Relaxed structures: In4AlP5

Biaxial strain was applied to In4AlP5 in the (0001) plane. Positive strain is tensile. Indices refer to the conventional cell of the ordered crystal (R3m). On the cubic axes of the simpler crystal in which Al and In aren't told apart, (0001) is of the type {111}. The atoms and the rest of the lattice relaxed, so that the only stress is the imposed one.

In4AlP5 (R3m), -1% biaxial strain in the (0001) plane, relaxed in PBE (Quantum ESPRESSO):
{"group": "R3m", "cell": {"a": 4.104, "c": 51.109}, "sites": [["Al", "3a", 0, 0, 0.0498], ["In", "3a", 0, 0, 0.2506], ["In", "3a", 0, 0, 0.4474], ["In", "3a", 0, 0, 0.6521], ["In", "3a", 0, 0, 0.849], ["P", "3a", 0, 0, 0.0034], ["P", "3a", 0, 0, 0.2003], ["P", "3a", 0, 0, 0.3967], ["P", "3a", 0, 0, 0.6019], ["P", "3a", 0, 0, 0.7988]]}

In4AlP5 (R3m), -2% biaxial strain in the (0001) plane, relaxed in PBE (Quantum ESPRESSO):
{"group": "R3m", "cell": {"a": 4.062, "c": 51.398}, "sites": [["Al", "3a", 0, 0, 0.0497], ["In", "3a", 0, 0, 0.2504], ["In", "3a", 0, 0, 0.4472], ["In", "3a", 0, 0, 0.6519], ["In", "3a", 0, 0, 0.8488], ["P", "3a", 0, 0, 0.0036], ["P", "3a", 0, 0, 0.2005], ["P", "3a", 0, 0, 0.3969], ["P", "3a", 0, 0, 0.6021], ["P", "3a", 0, 0, 0.7989]]}

In4AlP5 (R3m), -3% biaxial strain in the (0001) plane, relaxed in PBE (Quantum ESPRESSO):
{"group": "R3m", "cell": {"a": 4.021, "c": 51.694}, "sites": [["Al", "3a", 0, 0, 0.0497], ["In", "3a", 0, 0, 0.2502], ["In", "3a", 0, 0, 0.4469], ["In", "3a", 0, 0, 0.6517], ["In", "3a", 0, 0, 0.8486], ["P", "3a", 0, 0, 0.0038], ["P", "3a", 0, 0, 0.2007], ["P", "3a", 0, 0, 0.397], ["P", "3a", 0, 0, 0.6023], ["P", "3a", 0, 0, 0.7991]]}

In4AlP5 (R3m), -3% biaxial strain in the (0001) plane, other dimensions held, relaxed in PBE (Quantum ESPRESSO):
{"group": "R3m", "cell": {"a": 4.021, "c": 50.825}, "sites": [["Al", "3a", 0, 0, 0.0499], ["In", "3a", 0, 0, 0.2503], ["In", "3a", 0, 0, 0.4471], ["In", "3a", 0, 0, 0.6519], ["In", "3a", 0, 0, 0.8487], ["P", "3a", 0, 0, 0.0037], ["P", "3a", 0, 0, 0.2005], ["P", "3a", 0, 0, 0.3968], ["P", "3a", 0, 0, 0.6021], ["P", "3a", 0, 0, 0.7989]]}
